Mn4PtO5 (P2/m)

The starting structure is that of PtCu4O5 (P2/m), with Cu replaced by Mn.

VASP relaxed the atoms and the lattice in PBE+U, with PBE PAW potentials (O, Mn_pv, Pt), a 520 eV cutoff, Gaussian smearing of 0.05 eV, U = 3.9 eV on Mn d and 5×4×2 k-points along the computed cell's own vectors. r2SCAN was run once at that geometry, with no U, from the same starting spins. The spins are collinear and spin–orbit coupling is left out, so no moment has an orbital part. An atom's moment is the part within a sphere round it, so the atoms' moments needn't add up to the cell's. In a test, such moments on V to Ni lay typically 0.2 to 0.4 μB from measured ordered moments. In a test, a search of spin orders like the one below ended with antiparallel spins for three in four known antiferromagnets, and with parallel ones for seven in eight ferromagnets.

Computing times, on virtual CPUs of a shared Intel Xeon server
Method | k-points | Work | Runs | Total CPU time
PBE+U (VASP) | 5×4×2 | 1 cell of 20 atoms, relaxed | 21 | 6.9 h
r2SCAN (VASP) | 5×4×2 | 1 cell of 20 atoms, fixed geometry | 1 | 35 min
A total includes any relaxation, mostly from another method's geometry, and further runs for band edges, spin states, other properties or references, whose cells and meshes can differ.

In a metal, r2SCAN tends to overstate moments. The PBE+U formation energy is against the pure elements, each relaxed by the same method but with no U on Mn. It includes the fitted corrections of Wang et al. (2021) that the Materials Project uses: −0.687 eV for each O and −1.668 eV for each Mn. In a test on known compounds, such values lay typically 0.05 eV per atom from measured enthalpies, and over 0.18 in one case of ten. It doesn't show whether the crystal is stable against other compounds.

The crystal is monoclinic, P2/m (No. 10), with a = 4.958 Å, b = 5.556 Å, c = 9.958 Å, β = 103.7°. These and the sites are of the conventional cell, and the computed one has 20 atoms.

Element | Site | Position | Spin moment in PBE+U (μB) | Spin moment in r2SCAN (μB)
O | 4o | 0.7976, 0.2537, 0.0933 | 0.03 | 0.02
O | 4o | 0.3955, 0.2472, 0.2980 | 0.00 | 0.00
O | 2k | 0, 0.2463, 1/2 | −0.01 | −0.03
Mn | 1e | 1/2, 1/2, 0 | −4.47 | −4.28
Mn | 2n | 0.0980, 1/2, 0.1912 | 4.53 | 4.39
Mn | 2n | 0.3057, 1/2, 0.6032 | −4.54 | −4.36
Mn | 2m | 0.6611, 0, 0.2189 | 4.55 | 4.41
Mn | 1a | 0, 0, 0 | −4.50 | −4.34
Pt | 2m | 0.1979, 0, 0.3956 | 0.00 | 0.02

Net spin moment of the 20-atom cell: PBE+U gives 0.21 μB, r2SCAN gives 0.43 μB
Formation energy: PBE+U gives −1.525 eV/atom
Volume: PBE+U gives 13.32 Å³ per atom

In PBE+U the state given has antiparallel spins that don't cancel, and no gap or one of under 0.1 eV. Its spins started with sizes of 5 μB on Mn. The crystal was first relaxed from a start with parallel spins, and two other patterns of signs were then tried at that geometry. The lower lay 29 meV per atom of Mn below the first state, so it was relaxed in its turn and is the one given. The first had parallel spins, with a net moment of 38.35 μB for this cell. An order that wasn't tried may lie lower. The relaxation kept the symmetry of the atoms and their starting spins. Any distortions of under 0.02 Å were then averaged out.